Tetragonal Ca2SrZr3O9 from first principles

This crystal was derived from Ba2SrTi3O9 (P4/mmm; itself made from BaTiO3 by substitution) by replacing Ti by Zr, then replacing Ba by Ca.

Our DFT code relaxed the cell in PBE, with our DFT code's soft PAW datasets, plane waves to 420 eV, Gaussian smearing of 0.02 eV. That geometry also served for the hybrid HSE06 (VASP). A copy was also relaxed with the machine-learned potential SevenNet-l3i5.

Computing times, on virtual CPUs of a shared Intel Xeon (Granite Rapids) server
Method | k-points | One run
PBE (our DFT code) | 6×6×2 | 20 s on 1 CPU
HSE06 (VASP) | 3×3×1 | not given
SevenNet-l3i5 | n/a | 1 s on 1 CPU
One run is the wall time to compute the 15-atom cell from scratch, at fixed geometry with those k-points, plus any analysis of its bands, orbitals and charges, which differs between methods.

A machine-learned potential finds that this structure, once disturbed, distorts and gains at least 62 meV per atom. The HSE06 k-mesh misses a band edge, which was reached by a step of 0.26 eV along the PBE bands.

The crystal is tetragonal (P4/mmm). Its primitive cell in fractional coordinates:
a, b, c = 4.148, 4.148, 12.444 Å; α, β, γ = 90°, 90°, 90°
O 0.5 0 0
O 0 0.5 0
O 0 0 0.166
O 0.5 0 0.3302
O 0 0.5 0.3302
O 0 0 0.5
O 0.5 0 0.6698
O 0 0.5 0.6698
O 0 0 0.834
Zr 0 0 0
Zr 0 0 0.3314
Zr 0 0 0.6686
Sr 0.5 0.5 0.5
Ca 0.5 0.5 0.1661
Ca 0.5 0.5 0.8339

Zr has 6 O at 2.06 to 2.10 Å.

Property | PBE | HSE06 | SevenNet-l3i5
Band gap (eV) | 3.30 | 4.84 | n/a
Formation energy (eV/atom) | −3.157 | n/a | −3.103
Volume per atom (Å³) | 14.28 | n/a | 14.55
Harmonic-mean electron mass (m_e) | 0.521 | n/a | n/a
Highest TO phonon at Γ (cm⁻¹) | 793 | n/a | 790

In PBE the gap is indirect.

At 0 K, PBE finds it unstable, with imaginary vibration at the zone centre (down to 161i cm⁻¹).